Rh3Cd2Sb (P-3m1)

Rh3Cd2Sb was built from Rh3Zn2Sb (P-3m1) by replacing Zn by Cd.

Method
The geometry is from r2SCAN (our DFT code, 500 eV cutoff) under symmetry constraints. Values from the hybrid HSE06 (our DFT code), the hybrid HSE12s+SOC (our DFT code) and the machine-learned potential SevenNet-l3i5 follow a separate relaxation.

Computing times, on virtual CPUs of a shared Intel Xeon server
Method | k-points | One run
r2SCAN (our DFT code) | 10×10×7 | 57 s on 1 CPU
r2SCAN-L (VASP) | 10×10×7 | not given
r2SCAN+D3(BJ)-ATM+SOC (our DFT code) | 10×10×7 | 70 s on 2 CPUs
HSE12s+SOC (our DFT code) | 8×8×6 | 2.5 min on 16 CPUs
HSE06 (our DFT code) | 8×8×6 | 51 s on 6 CPUs
SevenNet-l3i5 | n/a | under 1 s on 1 CPU
One run is the wall time to compute the 6-atom cell from scratch, at fixed geometry with those k-points, plus any analysis of its bands, orbitals and charges, which differs between methods.

HSE06 tends to make a metal's bands too wide and its moments too large, so a GGA is often nearer to measurement. HSE12s+SOC tends to make a metal's bands too wide and its moments too large, so a GGA is often nearer to measurement. HSE12s is a refit of the screened hybrid HSE06, with more exact exchange of half the range. The density of states is a broadened average over interpolated bands, and can be 20% or more from the value at the Fermi level itself.

Structure
The crystal is trigonal (P-3m1). Its primitive cell in JSON:
{"lattice_angstrom": [[2.2609, 0.0, 3.9161], [2.2609, 0.0, -3.9161], [0.0, 5.552, 0.0]], "species": ["Cd", "Cd", "Rh", "Rh", "Rh", "Sb"], "fractional": [[0.3333, 0.6667, 0.8577], [0.6667, 0.3333, 0.1423], [0.0, 0.0, 0.0], [0.3333, 0.6667, 0.3589], [0.6667, 0.3333, 0.6411], [0.0, 0.0, 0.5]]}

Stability
At 0 K, r2SCAN finds no imaginary vibration at the zone centre, though PBEsol in our DFT code finds it unstable against strain.

Properties
Property | r2SCAN | HSE06 | HSE12s+SOC | SevenNet-l3i5
Formation energy (eV/atom) | −0.300 | −0.452 | n/a | −0.242
Volume per atom (Å³) | 16.39 | 16.24 | 16.13 | 16.94
Density of states at E_F (states/eV per atom) | 0.62 | 0.44 | 0.46 | n/a
Highest phonon at Γ (cm⁻¹) | 195 | 200 | n/a | 172

It has no band gap in r2SCAN, and the states at the Fermi level are mainly Rh d. It has none in HSE12s+SOC or HSE06 either.